Relaxed structures: Cu4Ge2TeSSe4

Biaxial strain was applied to Cu4Ge2TeSSe4 in the (010) plane. Positive strain is tensile. Indices refer to the conventional cell of the ordered crystal (Cm). The atoms and the rest of the lattice relaxed, so that the only stress is the imposed one.

Cu4Ge2TeSSe4 (Cm), relaxed in HSE06 (VASP):
{"group": "Cm", "cell": {"a": 6.879, "b": 11.833, "c": 13.06, "beta": 90.14}, "sites": [["Cu", "4b", 0.1611, 0.1754, 0.7577], ["Cu", "4b", 0.1658, 0.151, 0.2489], ["Cu", "4b", 0.3241, 0.3445, 0.4935], ["Cu", "4b", 0.3489, 0.3262, 0.014], ["Ge", "2a", 0.1599, 0.5, 0.2429], ["Ge", "2a", 0.1911, 0.5, 0.736], ["Ge", "2a", 0.3253, 0, 0.9981], ["Ge", "2a", 0.3264, 0, 0.4813], ["S", "2a", 0.1473, 0.5, 0.4247], ["S", "2a", 0.3387, 0, 0.1809], ["Se", "4b", 0.1654, 0.1659, 0.4335], ["Se", "4b", 0.1738, 0.1674, 0.9448], ["Se", "4b", 0.322, 0.3333, 0.1971], ["Se", "4b", 0.337, 0.3324, 0.6819], ["Te", "2a", 0.1856, 0.5, 0.9385], ["Te", "2a", 0.3295, 0, 0.6833]]}

Cu4Ge2TeSSe4 (Cm), relaxed in PBEsol (GPAW):
{"group": "Cm", "cell": {"a": 6.788, "b": 11.705, "c": 12.975, "beta": 90.05}, "sites": [["Cu", "4b", 0.1546, 0.1744, 0.9858], ["Cu", "4b", 0.1755, 0.1565, 0.507], ["Cu", "4b", 0.3281, 0.3468, 0.7506], ["Cu", "4b", 0.3421, 0.3233, 0.2432], ["Ge", "2a", 0.1686, 0.5, 0.5167], ["Ge", "2a", 0.185, 0.5, 0.0015], ["Ge", "2a", 0.3086, 0, 0.2627], ["Ge", "2a", 0.3363, 0, 0.7562], ["S", "2a", 0.1724, 0.5, 0.8165], ["S", "2a", 0.3347, 0, 0.5704], ["Se", "4b", 0.1616, 0.1716, 0.3208], ["Se", "4b", 0.1671, 0.1715, 0.8044], ["Se", "4b", 0.3352, 0.3273, 0.0591], ["Se", "4b", 0.3365, 0.3304, 0.5671], ["Te", "2a", 0.1791, 0.5, 0.3129], ["Te", "2a", 0.3142, 0, 0.0586]]}

Cu4Ge2TeSSe4 (Cm), relaxed in r2SCAN (VASP):
{"group": "Cm", "cell": {"a": 6.828, "b": 11.758, "c": 13.043, "beta": 90.01}, "sites": [["Cu", "4b", 0.1583, 0.1766, 0.7574], ["Cu", "4b", 0.1713, 0.1531, 0.2488], ["Cu", "4b", 0.3242, 0.3439, 0.4929], ["Cu", "4b", 0.3465, 0.3259, 0.0141], ["Ge", "2a", 0.1625, 0.5, 0.2441], ["Ge", "2a", 0.191, 0.5, 0.7368], ["Ge", "2a", 0.3172, 0, 0.9989], ["Ge", "2a", 0.3303, 0, 0.4829], ["S", "2a", 0.1605, 0.5, 0.4285], ["S", "2a", 0.3301, 0, 0.1829], ["Se", "4b", 0.1652, 0.1678, 0.4328], ["Se", "4b", 0.1677, 0.1708, 0.9423], ["Se", "4b", 0.3298, 0.3307, 0.1957], ["Se", "4b", 0.3373, 0.33, 0.6801], ["Te", "2a", 0.1849, 0.5, 0.9402], ["Te", "2a", 0.3232, 0, 0.6859]]}

Cu4Ge2TeSSe4 (Cm), -1% biaxial strain in the (010) plane, relaxed in HSE06 (VASP):
{"group": "Cm", "cell": {"a": 6.812, "b": 11.919, "c": 12.934, "beta": 90.17}, "sites": [["Cu", "4b", 0.1516, 0.1744, 0.9863], ["Cu", "4b", 0.1761, 0.1554, 0.5074], ["Cu", "4b", 0.3344, 0.3492, 0.7519], ["Cu", "4b", 0.3385, 0.3238, 0.2429], ["Ge", "2a", 0.1736, 0.5, 0.5181], ["Ge", "2a", 0.1742, 0.5, 0.0021], ["Ge", "2a", 0.3086, 0, 0.264], ["Ge", "2a", 0.3402, 0, 0.7568], ["S", "2a", 0.1636, 0.5, 0.8185], ["S", "2a", 0.3501, 0, 0.5742], ["Se", "4b", 0.1645, 0.1673, 0.3185], ["Se", "4b", 0.1803, 0.1666, 0.8024], ["Se", "4b", 0.3247, 0.3328, 0.0552], ["Se", "4b", 0.3327, 0.3343, 0.5663], ["Te", "2a", 0.1736, 0.5, 0.3152], ["Te", "2a", 0.3109, 0, 0.0607]]}

Cu4Ge2TeSSe4 (Cm), -1% biaxial strain in the (010) plane, relaxed in PBEsol (GPAW):
{"group": "Cm", "cell": {"a": 6.72, "b": 11.802, "c": 12.845, "beta": 90.06}, "sites": [["Cu", "4b", 0.1548, 0.1745, 0.9859], ["Cu", "4b", 0.1758, 0.1563, 0.5079], ["Cu", "4b", 0.3286, 0.3472, 0.7512], ["Cu", "4b", 0.3412, 0.3229, 0.2438], ["Ge", "2a", 0.1687, 0.5, 0.5166], ["Ge", "2a", 0.1842, 0.5, 0.0019], ["Ge", "2a", 0.3082, 0, 0.2629], ["Ge", "2a", 0.337, 0, 0.7564], ["S", "2a", 0.1746, 0.5, 0.8162], ["S", "2a", 0.333, 0, 0.57], ["Se", "4b", 0.1632, 0.1713, 0.321], ["Se", "4b", 0.1701, 0.1715, 0.8035], ["Se", "4b", 0.3328, 0.3276, 0.0589], ["Se", "4b", 0.3344, 0.3305, 0.5667], ["Te", "2a", 0.1818, 0.5, 0.3118], ["Te", "2a", 0.3106, 0, 0.0579]]}

Cu4Ge2TeSSe4 (Cm), -1% biaxial strain in the (010) plane, relaxed in r2SCAN (VASP):
{"group": "Cm", "cell": {"a": 6.76, "b": 11.849, "c": 12.91, "beta": 90.01}, "sites": [["Cu", "4b", 0.1584, 0.1768, 0.7567], ["Cu", "4b", 0.1706, 0.1527, 0.2483], ["Cu", "4b", 0.3239, 0.344, 0.4926], ["Cu", "4b", 0.3471, 0.3256, 0.0137], ["Ge", "2a", 0.162, 0.5, 0.244], ["Ge", "2a", 0.1907, 0.5, 0.7369], ["Ge", "2a", 0.3185, 0, 0.9987], ["Ge", "2a", 0.33, 0, 0.483], ["S", "2a", 0.1624, 0.5, 0.4289], ["S", "2a", 0.328, 0, 0.1833], ["Se", "4b", 0.167, 0.1677, 0.4331], ["Se", "4b", 0.1707, 0.1705, 0.9423], ["Se", "4b", 0.3269, 0.3308, 0.1963], ["Se", "4b", 0.3351, 0.3303, 0.68], ["Te", "2a", 0.1888, 0.5, 0.9411], ["Te", "2a", 0.3201, 0, 0.6868]]}

Cu4Ge2TeSSe4 (Cm), -2% biaxial strain in the (010) plane, relaxed in HSE06 (VASP):
{"group": "Cm", "cell": {"a": 6.743, "b": 12.026, "c": 12.803, "beta": 90.17}, "sites": [["Cu", "4b", 0.1511, 0.1752, 0.9866], ["Cu", "4b", 0.1759, 0.1554, 0.5085], ["Cu", "4b", 0.3357, 0.3495, 0.7525], ["Cu", "4b", 0.3383, 0.3231, 0.2438], ["Ge", "2a", 0.173, 0.5, 0.0022], ["Ge", "2a", 0.1736, 0.5, 0.5176], ["Ge", "2a", 0.3087, 0, 0.2637], ["Ge", "2a", 0.341, 0, 0.7567], ["S", "2a", 0.1668, 0.5, 0.8177], ["S", "2a", 0.3471, 0, 0.5733], ["Se", "4b", 0.1667, 0.1668, 0.319], ["Se", "4b", 0.1837, 0.1664, 0.8017], ["Se", "4b", 0.322, 0.333, 0.0555], ["Se", "4b", 0.33, 0.3345, 0.5661], ["Te", "2a", 0.1773, 0.5, 0.3135], ["Te", "2a", 0.3058, 0, 0.0593]]}

Cu4Ge2TeSSe4 (Cm), -2% biaxial strain in the (010) plane, relaxed in PBEsol (GPAW):
{"group": "Cm", "cell": {"a": 6.652, "b": 11.909, "c": 12.716, "beta": 90.06}, "sites": [["Cu", "4b", 0.1536, 0.1748, 0.9859], ["Cu", "4b", 0.1752, 0.1559, 0.5088], ["Cu", "4b", 0.3308, 0.348, 0.7518], ["Cu", "4b", 0.3411, 0.3226, 0.2446], ["Ge", "2a", 0.1684, 0.5, 0.5163], ["Ge", "2a", 0.1826, 0.5, 0.0025], ["Ge", "2a", 0.3083, 0, 0.2629], ["Ge", "2a", 0.3385, 0, 0.7568], ["S", "2a", 0.1779, 0.5, 0.8161], ["S", "2a", 0.3309, 0, 0.5696], ["Se", "4b", 0.1658, 0.1708, 0.3212], ["Se", "4b", 0.1748, 0.1716, 0.8025], ["Se", "4b", 0.329, 0.3279, 0.0588], ["Se", "4b", 0.3311, 0.3306, 0.5663], ["Te", "2a", 0.185, 0.5, 0.3106], ["Te", "2a", 0.3056, 0, 0.0568]]}

Cu4Ge2TeSSe4 (Cm), -2% biaxial strain in the (010) plane, relaxed in r2SCAN (VASP):
{"group": "Cm", "cell": {"a": 6.692, "b": 11.951, "c": 12.78, "beta": 90.01}, "sites": [["Cu", "4b", 0.1586, 0.1773, 0.7559], ["Cu", "4b", 0.1695, 0.152, 0.248], ["Cu", "4b", 0.3241, 0.3444, 0.4918], ["Cu", "4b", 0.3479, 0.3254, 0.0136], ["Ge", "2a", 0.1614, 0.5, 0.2438], ["Ge", "2a", 0.1901, 0.5, 0.7367], ["Ge", "2a", 0.3197, 0, 0.9983], ["Ge", "2a", 0.3299, 0, 0.4831], ["S", "2a", 0.1644, 0.5, 0.4293], ["S", "2a", 0.3257, 0, 0.1836], ["Se", "4b", 0.1695, 0.1676, 0.4335], ["Se", "4b", 0.174, 0.1702, 0.9423], ["Se", "4b", 0.3234, 0.3308, 0.1971], ["Se", "4b", 0.3326, 0.3308, 0.6798], ["Te", "2a", 0.1931, 0.5, 0.9419], ["Te", "2a", 0.3165, 0, 0.6878]]}

Cu4Ge2TeSSe4 (Cm), -3% biaxial strain in the (010) plane, relaxed in HSE06 (VASP):
{"group": "Cm", "cell": {"a": 6.674, "b": 12.122, "c": 12.673, "beta": 90.17}, "sites": [["Cu", "4b", 0.1613, 0.1497, 0.2465], ["Cu", "4b", 0.1617, 0.1775, 0.7555], ["Cu", "4b", 0.3248, 0.3446, 0.4905], ["Cu", "4b", 0.3508, 0.3244, 0.0133], ["Ge", "2a", 0.1577, 0.5, 0.2436], ["Ge", "2a", 0.1909, 0.5, 0.7365], ["Ge", "2a", 0.3268, 0, 0.4827], ["Ge", "2a", 0.3289, 0, 0.9975], ["S", "2a", 0.156, 0.5, 0.4278], ["S", "2a", 0.3298, 0, 0.1825], ["Se", "4b", 0.1731, 0.1653, 0.4339], ["Se", "4b", 0.182, 0.1668, 0.9446], ["Se", "4b", 0.3113, 0.3335, 0.1989], ["Se", "4b", 0.3308, 0.3336, 0.6808], ["Te", "2a", 0.1996, 0.5, 0.9418], ["Te", "2a", 0.319, 0, 0.6878]]}

Cu4Ge2TeSSe4 (Cm), -3% biaxial strain in the (010) plane, relaxed in PBEsol (GPAW):
{"group": "Cm", "cell": {"a": 6.584, "b": 12.028, "c": 12.586, "beta": 90.06}, "sites": [["Cu", "4b", 0.1501, 0.1749, 0.9857], ["Cu", "4b", 0.1737, 0.1554, 0.51], ["Cu", "4b", 0.3352, 0.349, 0.7525], ["Cu", "4b", 0.3418, 0.3222, 0.2453], ["Ge", "2a", 0.1678, 0.5, 0.5162], ["Ge", "2a", 0.1794, 0.5, 0.003], ["Ge", "2a", 0.3093, 0, 0.2629], ["Ge", "2a", 0.341, 0, 0.7573], ["S", "2a", 0.1825, 0.5, 0.8159], ["S", "2a", 0.3283, 0, 0.5694], ["Se", "4b", 0.1693, 0.1703, 0.3214], ["Se", "4b", 0.1818, 0.1721, 0.8013], ["Se", "4b", 0.323, 0.328, 0.0586], ["Se", "4b", 0.3269, 0.3307, 0.566], ["Te", "2a", 0.1893, 0.5, 0.3095], ["Te", "2a", 0.2987, 0, 0.0556]]}

Cu4Ge2TeSSe4 (Cm), -3% biaxial strain in the (010) plane, relaxed in r2SCAN (VASP):
{"group": "Cm", "cell": {"a": 6.623, "b": 12.062, "c": 12.65, "beta": 90.01}, "sites": [["Cu", "4b", 0.1585, 0.1777, 0.7551], ["Cu", "4b", 0.165, 0.1506, 0.2473], ["Cu", "4b", 0.3252, 0.3447, 0.4906], ["Cu", "4b", 0.3508, 0.3251, 0.0137], ["Ge", "2a", 0.1597, 0.5, 0.2437], ["Ge", "2a", 0.1898, 0.5, 0.737], ["Ge", "2a", 0.3222, 0, 0.998], ["Ge", "2a", 0.3303, 0, 0.4833], ["S", "2a", 0.1669, 0.5, 0.4297], ["S", "2a", 0.3219, 0, 0.1839], ["Se", "4b", 0.1732, 0.1675, 0.4337], ["Se", "4b", 0.1792, 0.1701, 0.9425], ["Se", "4b", 0.3169, 0.3304, 0.1981], ["Se", "4b", 0.3297, 0.3312, 0.6795], ["Te", "2a", 0.1992, 0.5, 0.9431], ["Te", "2a", 0.313, 0, 0.6891]]}

Cu4Ge2TeSSe4 (Cm), -3% biaxial strain in the (010) plane, other dimensions held, relaxed in HSE06 (VASP):
{"group": "Cm", "cell": {"a": 6.674, "b": 11.836, "c": 12.673, "beta": 90.17}, "sites": [["Cu", "4b", 0.1613, 0.1774, 0.7567], ["Cu", "4b", 0.1632, 0.1498, 0.2473], ["Cu", "4b", 0.3219, 0.3452, 0.491], ["Cu", "4b", 0.3524, 0.325, 0.0145], ["Ge", "2a", 0.1576, 0.5, 0.2433], ["Ge", "2a", 0.1925, 0.5, 0.7359], ["Ge", "2a", 0.3251, 0, 0.4829], ["Ge", "2a", 0.3288, 0, 0.9972], ["S", "2a", 0.1517, 0.5, 0.427], ["S", "2a", 0.3319, 0, 0.1816], ["Se", "4b", 0.1674, 0.1665, 0.4339], ["Se", "4b", 0.1794, 0.1681, 0.9442], ["Se", "4b", 0.316, 0.332, 0.1989], ["Se", "4b", 0.3349, 0.3321, 0.6801], ["Te", "2a", 0.1967, 0.5, 0.9406], ["Te", "2a", 0.3226, 0, 0.687]]}

Cu4Ge2TeSSe4 (Cm), -3% biaxial strain in the (010) plane, other dimensions held, relaxed in PBEsol (GPAW):
{"group": "Cm", "cell": {"a": 6.584, "b": 11.705, "c": 12.586, "beta": 90.06}, "sites": [["Cu", "4b", 0.15, 0.1742, 0.9839], ["Cu", "4b", 0.1766, 0.1555, 0.5092], ["Cu", "4b", 0.3324, 0.3495, 0.7516], ["Cu", "4b", 0.3416, 0.3221, 0.2438], ["Ge", "2a", 0.1694, 0.5, 0.5158], ["Ge", "2a", 0.181, 0.5, 0.0043], ["Ge", "2a", 0.3068, 0, 0.2636], ["Ge", "2a", 0.3409, 0, 0.7573], ["S", "2a", 0.1777, 0.5, 0.8181], ["S", "2a", 0.3333, 0, 0.5704], ["Se", "4b", 0.1641, 0.1718, 0.3223], ["Se", "4b", 0.1759, 0.1727, 0.8012], ["Se", "4b", 0.3278, 0.3263, 0.0588], ["Se", "4b", 0.3332, 0.33, 0.5664], ["Te", "2a", 0.1844, 0.5, 0.3102], ["Te", "2a", 0.3034, 0, 0.0575]]}

Cu4Ge2TeSSe4 (Cm), -3% biaxial strain in the (010) plane, other dimensions held, relaxed in r2SCAN (VASP):
{"group": "Cm", "cell": {"a": 6.623, "b": 11.761, "c": 12.65, "beta": 90.01}, "sites": [["Cu", "4b", 0.1577, 0.1776, 0.7565], ["Cu", "4b", 0.1684, 0.151, 0.2481], ["Cu", "4b", 0.323, 0.3446, 0.4913], ["Cu", "4b", 0.3504, 0.3255, 0.0149], ["Ge", "2a", 0.1602, 0.5, 0.2436], ["Ge", "2a", 0.191, 0.5, 0.7364], ["Ge", "2a", 0.3213, 0, 0.9974], ["Ge", "2a", 0.3293, 0, 0.4835], ["S", "2a", 0.1633, 0.5, 0.4289], ["S", "2a", 0.326, 0, 0.1827], ["Se", "4b", 0.1677, 0.1684, 0.4335], ["Se", "4b", 0.1748, 0.1713, 0.9421], ["Se", "4b", 0.3231, 0.3297, 0.1979], ["Se", "4b", 0.3336, 0.3298, 0.6789], ["Te", "2a", 0.1953, 0.5, 0.9416], ["Te", "2a", 0.3164, 0, 0.6882]]}
